Relaxed structures: MgZn7S8

In MgZn7S8, every Mg atom was replaced by Cd or Hg. Each began in the structure of MgZn7S8, and the atoms and the lattice relaxed within its symmetry.

Zn7CdS8 (P3m1), relaxed in PBE (VASP):
{"group": "P3m1", "cell": {"a": 7.781, "c": 6.373}, "sites": [["Cd", "1c", "2/3", "1/3", 0.0033], ["S", "1b", "1/3", "2/3", 0.874], ["S", "1c", "2/3", "1/3", 0.4018], ["S", "3d", 0.1675, 0.3349, 0.3721], ["S", "3d", 0.3153, 0.1577, 0.8688], ["Zn", "1b", "1/3", "2/3", 0.5003], ["Zn", "3d", 0.1672, 0.3344, 0], ["Zn", "3d", 0.3275, 0.1637, 0.4993]]}

Zn7CdS8 (P3m1), held on the lattice of MgZn7S8, relaxed in PBE (VASP):
{"group": "P3m1", "cell": {"a": 7.742, "c": 6.335}, "sites": [["Cd", "1a", 0, 0, 0.9967], ["S", "1a", 0, 0, 0.5978], ["S", "1b", "1/3", "2/3", 0.126], ["S", "3d", 0.0017, 0.5008, 0.6279], ["S", "3d", 0.3515, 0.1758, 0.1313], ["Zn", "1b", "1/3", "2/3", 0.4996], ["Zn", "3d", 0.0013, 0.5007, 0.9999], ["Zn", "3d", 0.3392, 0.1696, 0.501]]}
